Relaxed structures: CdCN2

In CdCN2, every C atom was replaced by Si or Ge. Each began in the structure of CdCN2, and the atoms and the lattice relaxed within its symmetry.

CdCN2 (R-3m), relaxed in r2SCAN (VASP):
{"group": "R-3m", "cell": {"a": 3.556, "c": 14.584}, "sites": [["C", "3b", 0, 0, 0.5], ["Cd", "3a", 0, 0, 0], ["N", "6c", 0, 0, 0.4156]]}

CdCN2 (R-3m), relaxed in optPBE-vdW (VASP):
{"group": "R-3m", "cell": {"a": 3.602, "c": 14.7}, "sites": [["C", "3b", 0, 0, 0.5], ["Cd", "3a", 0, 0, 0], ["N", "6c", 0, 0, 0.4158]]}

CdCN2 (R-3m), relaxed in revTPSS (VASP):
{"group": "R-3m", "cell": {"a": 3.576, "c": 14.588}, "sites": [["C", "3b", 0, 0, 0.5], ["Cd", "3a", 0, 0, 0], ["N", "6c", 0, 0, 0.4153]]}

CdSiN2 (R-3m), unstable to distortion according to a learned potential, relaxed in r2SCAN (VASP):
{"group": "R-3m", "cell": {"a": 3.594, "c": 16.7}, "sites": [["Cd", "3a", 0, 0, 0], ["N", "6c", 0, 0, 0.4043], ["Si", "3b", 0, 0, 0.5]]}

CdSiN2 (R-3m), unstable to distortion according to a learned potential, relaxed in PBEsol (VASP):
{"group": "R-3m", "cell": {"a": 3.548, "c": 16.673}, "sites": [["Cd", "3a", 0, 0, 0], ["N", "6c", 0, 0, 0.4032], ["Si", "3b", 0, 0, 0.5]]}

CdSiN2 (R-3m), unstable to distortion according to a learned potential, relaxed in optPBE-vdW (VASP):
{"group": "R-3m", "cell": {"a": 3.64, "c": 16.846}, "sites": [["Cd", "3a", 0, 0, 0], ["N", "6c", 0, 0, 0.404], ["Si", "3b", 0, 0, 0.5]]}

CdSiN2 (R-3m), unstable to distortion according to a learned potential, relaxed in revTPSS (VASP):
{"group": "R-3m", "cell": {"a": 3.578, "c": 16.764}, "sites": [["Cd", "3a", 0, 0, 0], ["N", "6c", 0, 0, 0.4038], ["Si", "3b", 0, 0, 0.5]]}

CdGeN2 (R-3m), unstable to distortion according to a learned potential, relaxed in optPBE-vdW (VASP):
{"group": "R-3m", "cell": {"a": 3.713, "c": 17.132}, "sites": [["Cd", "3a", 0, 0, 0], ["Ge", "3b", 0, 0, 0.5], ["N", "6c", 0, 0, 0.3999]]}

CdGeN2 (R-3m), unstable to distortion according to a learned potential, relaxed in revTPSS (VASP):
{"group": "R-3m", "cell": {"a": 3.649, "c": 16.971}, "sites": [["Cd", "3a", 0, 0, 0], ["Ge", "3b", 0, 0, 0.5], ["N", "6c", 0, 0, 0.3992]]}

CdSiN2 (R-3m), held on the lattice of CdCN2, relaxed in r2SCAN (VASP):
{"group": "R-3m", "cell": {"a": 3.556, "c": 14.584}, "sites": [["Cd", "3a", 0, 0, 0], ["N", "6c", 0, 0, 0.3932], ["Si", "3b", 0, 0, 0.5]]}

CdSiN2 (R-3m), held on the lattice of CdCN2, relaxed in PBEsol (VASP):
{"group": "R-3m", "cell": {"a": 3.535, "c": 14.533}, "sites": [["Cd", "3a", 0, 0, 0], ["N", "6c", 0, 0, 0.3918], ["Si", "3b", 0, 0, 0.5]]}

CdSiN2 (R-3m), held on the lattice of CdCN2, relaxed in optPBE-vdW (VASP):
{"group": "R-3m", "cell": {"a": 3.602, "c": 14.699}, "sites": [["Cd", "3a", 0, 0, 0], ["N", "6c", 0, 0, 0.3929], ["Si", "3b", 0, 0, 0.5]]}

CdSiN2 (R-3m), held on the lattice of CdCN2, relaxed in revTPSS (VASP):
{"group": "R-3m", "cell": {"a": 3.576, "c": 14.588}, "sites": [["Cd", "3a", 0, 0, 0], ["N", "6c", 0, 0, 0.392], ["Si", "3b", 0, 0, 0.5]]}
